Relaxed structures: W3MoS3Te5

One point defect at a time was put into W3MoS3Te5: S vacancy (site 1 of 3); Te vacancy (site 3 of 5); W vacancy (site 1 of 3). The perfect cell has 24 atoms. Its lattice was held, and the atoms relaxed.

A neutral S vacancy (site 1 of 3) in W3MoS3Te5 (P1), 24-atom cell, relaxed in r2SCAN+rVV10:
23
Lattice="-1.189 3.3903 5.7468 1.189 3.3904 -5.7469 -14.0517 -1.6951 0.0669" pbc="T T T"
W -2.823 3.391 -4.572
Te -11.452 1.732 -3.389
S -4.645 3.39 -2.952
Te -7.916 1.69 -2.656
Te -1.382 3.392 -2.275
W -3.419 1.695 -1.694
W -3.42 5.086 -1.694
W -10.142 1.642 -1.027
Te -12.226 0 -0.582
Te -12.149 3.391 -0.577
S -5.249 1.695 -0.073
S -5.249 5.086 -0.073
S -8.904 3.39 0.12
Te -1.972 1.695 0.602
Te -1.971 5.086 0.601
W -4.013 3.39 1.174
Mo -10.664 0 1.587
Mo -10.69 3.39 1.706
Te -12.641 1.658 2.358
S -5.838 3.391 2.794
Te -9.105 1.7 3.09
Te -2.571 3.389 3.471
W -11.331 1.748 4.719

A neutral S vacancy (site 1 of 3) in W3MoS3Te5 (P1), 24-atom cell, relaxed in rVV10:
23
Lattice="-1.2108 3.4475 5.8374 1.21 3.4419 -5.8343 -14.0848 -1.7206 0.1125" pbc="T T T"
W -2.832 3.443 -4.637
Te -11.472 1.756 -3.4
S -4.675 3.444 -2.99
Te -7.89 1.719 -2.654
Te -1.363 3.446 -2.302
W -3.436 1.721 -1.713
W -3.439 5.167 -1.712
W -10.148 1.659 -0.989
Te -12.285 0.001 -0.556
Te -12.191 3.446 -0.543
S -5.291 1.723 -0.067
S -5.292 5.168 -0.066
S -8.892 3.446 0.162
Te -1.964 1.723 0.62
Te -1.963 5.168 0.621
W -4.042 3.446 1.198
Mo -10.676 0.002 1.635
Mo -10.702 3.447 1.77
Te -12.683 1.689 2.435
S -5.889 3.447 2.844
Te -9.1 1.727 3.18
Te -2.574 3.446 3.533
W -11.359 1.79 4.846

A neutral Te vacancy (site 3 of 5) in W3MoS3Te5 (P1), 24-atom cell, relaxed in r2SCAN+rVV10:
23
Lattice="-1.189 3.3903 5.7468 1.189 3.3904 -5.7469 -14.0517 -1.6951 0.0669" pbc="T T T"
W -2.845 3.371 -4.472
Te -11.491 1.696 -3.393
S -4.719 3.395 -2.978
Te -7.896 1.695 -2.656
W -3.406 1.801 -1.758
W -3.416 4.984 -1.735
W -10.104 1.696 -1.067
Te -12.177 0.005 -0.555
Te -12.176 3.386 -0.555
S -5.211 1.654 -0.093
S -5.219 5.132 -0.099
S -8.872 -0.001 0.126
S -8.872 3.393 0.126
Te -1.992 1.705 0.6
Te -1.976 5.07 0.605
W -4.035 3.4 1.16
Mo -10.69 0 1.706
Mo -10.691 3.392 1.705
Te -12.678 1.695 2.35
S -5.813 3.388 2.841
Te -9.089 1.697 3.092
Te -2.588 3.388 3.453
W -11.301 1.696 4.679

A neutral Te vacancy (site 3 of 5) in W3MoS3Te5 (P1), 24-atom cell, relaxed in rVV10:
23
Lattice="-1.2108 3.4475 5.8374 1.21 3.4419 -5.8343 -14.0848 -1.7206 0.1125" pbc="T T T"
W -2.842 3.423 -4.517
Te -11.53 1.722 -3.411
S -4.751 3.45 -3.012
Te -7.875 1.721 -2.663
W -3.409 1.839 -1.777
W -3.42 5.054 -1.751
W -10.119 1.724 -1.046
Te -12.233 0.007 -0.533
Te -12.233 3.44 -0.532
S -5.239 1.68 -0.08
S -5.249 5.216 -0.085
S -8.873 0 0.162
S -8.873 3.448 0.163
Te -1.974 1.732 0.624
Te -1.958 5.153 0.631
W -4.055 3.455 1.19
Mo -10.717 0.001 1.763
Mo -10.718 3.449 1.764
Te -12.736 1.725 2.42
S -5.851 3.445 2.901
Te -9.091 1.726 3.175
Te -2.582 3.445 3.523
W -11.339 1.727 4.789

A neutral W vacancy (site 1 of 3) in W3MoS3Te5 (P1), 24-atom cell, relaxed in r2SCAN+rVV10:
23
Lattice="-1.189 3.3903 5.7468 1.189 3.3904 -5.7469 -14.0517 -1.6951 0.0669" pbc="T T T"
W -2.907 3.393 -4.571
Te -11.479 1.695 -3.508
S -4.727 3.386 -2.947
Te -8.085 1.676 -2.459
Te -1.463 3.396 -2.273
W -3.496 1.698 -1.688
W -3.506 5.089 -1.691
Te -12.253 -0.012 -0.614
Te -12.272 3.427 -0.578
S -5.321 1.7 -0.071
S -5.331 5.089 -0.07
S -8.729 3.347 0.032
S -8.651 -0.003 0.099
Te -2.048 1.701 0.61
Te -2.052 5.087 0.606
W -4.098 3.395 1.178
Mo -10.48 -0.153 1.513
Mo -10.483 3.534 1.525
Te -12.314 1.689 2.432
S -5.918 3.401 2.801
Te -9.105 1.691 3.06
Te -2.649 3.392 3.473
W -11.15 1.716 4.997

A neutral W vacancy (site 1 of 3) in W3MoS3Te5 (P1), 24-atom cell, relaxed in rVV10:
23
Lattice="-1.2108 3.4475 5.8374 1.21 3.4419 -5.8343 -14.0848 -1.7206 0.1125" pbc="T T T"
W -2.908 3.443 -4.626
Te -11.528 1.728 -3.513
S -4.749 3.437 -2.975
Te -8.042 1.708 -2.471
Te -1.439 3.447 -2.291
W -3.506 1.722 -1.697
W -3.517 5.168 -1.699
Te -12.313 -0.025 -0.589
Te -12.318 3.473 -0.565
S -5.355 1.726 -0.055
S -5.367 5.169 -0.053
S -8.664 0.009 0.122
S -8.735 3.406 0.066
Te -2.032 1.728 0.639
Te -2.036 5.166 0.635
W -4.122 3.448 1.211
Mo -10.504 -0.161 1.567
Mo -10.508 3.611 1.583
Te -12.362 1.722 2.497
S -5.962 3.457 2.862
Te -9.107 1.724 3.128
Te -2.646 3.446 3.543
W -11.184 1.747 5.106
